Relaxed structures: MoO3

In MoO3, one Mo atom in 8 (site 2 of 2) was replaced by Al or Zn. All runs used one cell of 32 atoms, in which the atoms and the lattice relaxed.

Al substituting for Mo (site 2 of 2) in MoO3 (P21/c), 1 in 8, spin-polarized, relaxed in r2SCAN:
32
Lattice="7.4396 0.0392 -0.0537 0.0407 7.5481 0.0046 0.0952 0.0051 7.6557" pbc="T T T"
O 1.958 0.025 0.007
O 5.532 0.259 -0.013
O 1.561 3.998 0.002
O 3.695 3.659 1.549
Mo 5.481 3.528 1.602
O 5.594 5.614 1.6
O 1.806 1.913 1.688
Al 1.853 0.036 1.884
O 3.701 0.162 1.89
O 7.491 7.55 1.889
O 1.94 5.707 2.003
O 5.631 1.874 2.128
Mo 5.756 7.308 2.064
O 7.463 3.792 2.154
Mo 1.791 3.96 2.178
O 1.903 0.176 3.773
O 5.325 4.012 3.755
O 5.565 7.222 3.799
O 2.192 3.733 3.86
O 5.925 1.897 5.363
Mo 5.81 3.641 5.384
O 7.52 4.116 5.382
Mo 2.067 0.298 5.516
O 3.831 0.379 5.634
O 2.262 5.776 5.724
O 7.549 7.325 5.717
O 1.641 1.969 5.839
O 3.812 3.557 6.029
Mo 2.105 4.036 5.993
O 5.419 5.659 6.013
Mo 5.799 7.369 5.96
O 5.974 3.456 7.573

Zn substituting for Mo (site 2 of 2) in MoO3 (P21/c), 1 in 8, spin-polarized, relaxed in r2SCAN:
32
Lattice="7.2697 -0.0751 -0.0767 -0.079 7.5347 -0.0897 0.0719 -0.0925 8.007" pbc="T T T"
O 1.609 1.972 1.439
O 3.794 0.035 1.455
Mo 5.4 3.344 1.564
O 3.515 3.408 1.666
O 5.206 5.405 1.69
O 7.196 3.71 2.042
Zn 1.912 0.094 2.105
O 5.452 1.635 2.061
Mo 5.453 7.097 2.238
O 7.182 7.266 2.221
Mo 1.801 3.905 2.293
O 2.029 5.62 2.256
O 5.184 3.708 3.858
O 5.053 7.064 3.917
O 2.272 0.47 4.043
O 1.949 3.532 3.967
Mo 5.377 3.416 5.536
O 5.691 1.687 5.6
O 0.04 7.282 5.574
Mo 1.856 0.296 5.7
O 7.249 3.914 5.708
O 2.098 5.715 5.729
O 3.635 3.462 6.094
O 5.262 5.469 6.113
O 1.587 1.951 6.21
Mo 1.765 4.057 6.228
Mo 5.417 7.212 6.184
O 3.715 0.163 6.365
O 1.616 7.412 7.845
O 5.983 -0.071 7.887
O 5.661 3.2 7.876
O 1.659 4.183 7.924

Zn substituting for Mo (site 2 of 2) in MoO3 (P21/c), 1 in 8, spin-polarized, relaxed in PBEsol:
32
Lattice="7.3941 -0.0034 -0.0675 -0.0044 7.6439 -0.037 0.0817 -0.0384 7.8942" pbc="T T T"
O 5.673 7.485 -0.082
O 1.673 4.048 -0.016
O 3.85 0.267 1.648
Mo 5.525 3.557 1.605
O 1.727 2.058 1.725
O 3.683 3.634 1.755
Zn 1.919 0.061 1.928
O 5.633 1.807 1.859
O 5.426 5.592 1.935
O 7.39 3.816 2.049
O 2.006 5.72 2.009
O 7.364 7.539 1.978
Mo 1.862 3.99 2.249
Mo 5.616 7.356 2.175
O 5.413 3.652 3.848
O 5.416 7.508 3.907
O 2.091 0.17 3.962
O 2.037 3.841 3.973
Mo 5.663 3.546 5.555
Mo 1.822 0.278 5.667
O 7.439 3.934 5.663
O 7.434 7.528 5.689
O 5.718 1.811 5.824
O 5.454 5.627 5.845
O 1.748 2.018 5.949
O 2.018 5.827 5.891
O 3.754 3.71 6.044
O 3.747 0.128 6.07
Mo 5.523 7.363 6.101
Mo 1.974 4.079 6.171
O 1.969 0.008 7.741
O 5.766 3.673 7.786
